Trigonal K3TaSeTe3 from first principles

The starting structure is a calculated one from the Open Quantum Materials Database.

Method
Structure relaxed by PBEsol in the program GPAW. Also run on that structure: the hybrid HSE06 (VASP). Relaxed separately: the machine-learned potential PET-OMat-S.

Computing times, on virtual CPUs of a shared Intel Xeon server
Method | k-points | One run
PBEsol (GPAW) | 5×5×5 | 6.2 min on 2 CPUs
r2SCAN (VASP) | 5×5×5 | not given
MVS (VASP) | 5×5×5 | not given
revM11 (VASP) | 3×3×3 | not given
HSE06 (VASP) | 3×3×3 | not given
PET-OMat-S | n/a | under 1 s on 1 CPU
One run is the wall time to compute the 8-atom cell from scratch, at fixed geometry with those k-points, plus any analysis of its bands, orbitals and charges, which differs between methods.

Spin-orbit coupling is left out of the properties listed below, though the crystal holds Te.

Structure
data_K3TaSeTe3
_symmetry_space_group_name_H-M 'R3m'
_symmetry_Int_Tables_number 160
_cell_length_a 11.954
_cell_length_b 11.954
_cell_length_c 6.974
_cell_angle_alpha 90
_cell_angle_beta 90
_cell_angle_gamma 120
loop_
_atom_site_label
_atom_site_fract_x
_atom_site_fract_y
_atom_site_fract_z
K1 0.3093 0.1546 0.0062
Se1 0 0 0.037
Te1 0.2129 0.4258 0.1617
Ta1 0 0 0.3766

K has 1 Se at 3.21 and 4 Te at 3.48 to 3.63 Å; Ta has 1 Se at 2.37 and 3 Te at 2.63 Å.

Properties
Property | Method and value
Band gap (eV) | PBEsol gives 1.25, HSE06 gives 1.95
Formation energy (eV/atom) | PBEsol gives −0.803, PET-OMat-S gives −0.877
Volume per atom (Å³) | PBEsol gives 35.96, PET-OMat-S gives 39.28
Highest TO phonon at Γ (cm⁻¹) | PBEsol gives 278, PET-OMat-S gives 271

In PBEsol the gap is direct; the valence edge is mainly Te p; the conduction edge is mainly Ta d. revM11 typically makes a semiconductor's gap 4.3 eV too wide. The hybrid revM11 in the program VASP disagrees on the band gap, giving 6.23 eV.

Stability
At 0 K, PBEsol finds almost no stiffness against one strain.